Relaxed structures: Nb2MoCo

In Nb2MoCo, one Nb atom in 16 was replaced by Ti, Cr or Zr. All runs used one cell of 32 atoms, in which the atoms and the lattice relaxed.

Ti substituting for Nb in Nb2MoCo (Fm-3m), 1 in 16, spin-polarized, relaxed in PBEsol:
{"group": "F-43m", "cell": {"a": 12.456}, "sites": [["Co", "16e", 0.1239, 0.1239, 0.8761], ["Co", "16e", 0.1245, 0.1245, 0.3755], ["Mo", "16e", 0.1248, 0.1248, 0.1248], ["Mo", "16e", 0.125, 0.125, 0.625], ["Nb", "4b", 0, 0, 0.5], ["Nb", "4c", 0.25, 0.25, 0.25], ["Nb", "4d", 0.25, 0.25, 0.75], ["Nb", "24f", 0, 0, 0.2488], ["Nb", "24g", 0.0005, 0.25, 0.25], ["Ti", "4a", 0, 0, 0]]}

Ti substituting for Nb in Nb2MoCo (Fm-3m), 1 in 16, spin-polarized, relaxed in r2SCAN:
{"group": "F-43m", "cell": {"a": 12.598}, "sites": [["Co", "16e", 0.124, 0.124, 0.876], ["Co", "16e", 0.1247, 0.1247, 0.3753], ["Mo", "16e", 0.125, 0.125, 0.625], ["Mo", "16e", 0.1251, 0.1251, 0.1251], ["Nb", "4b", 0, 0, 0.5], ["Nb", "4c", 0.25, 0.25, 0.25], ["Nb", "4d", 0.25, 0.25, 0.75], ["Nb", "24f", 0, 0, 0.2489], ["Nb", "24g", 0.0003, 0.25, 0.25], ["Ti", "4a", 0, 0, 0]]}

Cr substituting for Nb in Nb2MoCo (Fm-3m), 1 in 16, spin-polarized, relaxed in PBEsol:
{"group": "F-43m", "cell": {"a": 12.434}, "sites": [["Co", "16e", 0.1242, 0.1242, 0.8758], ["Co", "16e", 0.1249, 0.1249, 0.3751], ["Cr", "4a", 0, 0, 0], ["Mo", "16e", 0.1232, 0.1232, 0.1232], ["Mo", "16e", 0.1249, 0.1249, 0.6249], ["Nb", "4b", 0, 0, 0.5], ["Nb", "4c", 0.25, 0.25, 0.25], ["Nb", "4d", 0.25, 0.25, 0.75], ["Nb", "24f", 0, 0, 0.2471], ["Nb", "24g", 0.0013, 0.25, 0.25]]}

Cr substituting for Nb in Nb2MoCo (Fm-3m), 1 in 16, spin-polarized, relaxed in r2SCAN:
{"group": "F-43m", "cell": {"a": 12.578}, "sites": [["Co", "16e", 0.1247, 0.1247, 0.8753], ["Co", "16e", 0.1248, 0.1248, 0.3752], ["Cr", "4a", 0, 0, 0], ["Mo", "16e", 0.1241, 0.1241, 0.1241], ["Mo", "16e", 0.1248, 0.1248, 0.6248], ["Nb", "4b", 0, 0, 0.5], ["Nb", "4c", 0.25, 0.25, 0.25], ["Nb", "4d", 0.25, 0.25, 0.75], ["Nb", "24f", 0, 0, 0.2472], ["Nb", "24g", 0.0016, 0.25, 0.25]]}

Zr substituting for Nb in Nb2MoCo (Fm-3m), 1 in 16, spin-polarized, relaxed in PBEsol:
{"group": "F-43m", "cell": {"a": 12.502}, "sites": [["Co", "16e", 0.1244, 0.1244, 0.3756], ["Co", "16e", 0.1265, 0.1265, 0.8735], ["Mo", "16e", 0.125, 0.125, 0.625], ["Mo", "16e", 0.1267, 0.1267, 0.1267], ["Nb", "4b", 0, 0, 0.5], ["Nb", "4c", 0.25, 0.25, 0.25], ["Nb", "4d", 0.25, 0.25, 0.75], ["Nb", "24f", 0, 0, 0.2511], ["Nb", "24g", 0.0001, 0.25, 0.25], ["Zr", "4a", 0, 0, 0]]}

Zr substituting for Nb in Nb2MoCo (Fm-3m), 1 in 16, spin-polarized, relaxed in r2SCAN:
{"group": "F-43m", "cell": {"a": 12.645}, "sites": [["Co", "16e", 0.1245, 0.1245, 0.3755], ["Co", "16e", 0.1264, 0.1264, 0.8736], ["Mo", "16e", 0.1249, 0.1249, 0.6249], ["Mo", "16e", 0.1269, 0.1269, 0.1269], ["Nb", "4b", 0, 0, 0.5], ["Nb", "4c", 0.25, 0.25, 0.25], ["Nb", "4d", 0.25, 0.25, 0.75], ["Nb", "24f", 0, 0, 0.2509], ["Nb", "24g", 0, 0.25, 0.75], ["Zr", "4a", 0, 0, 0]]}
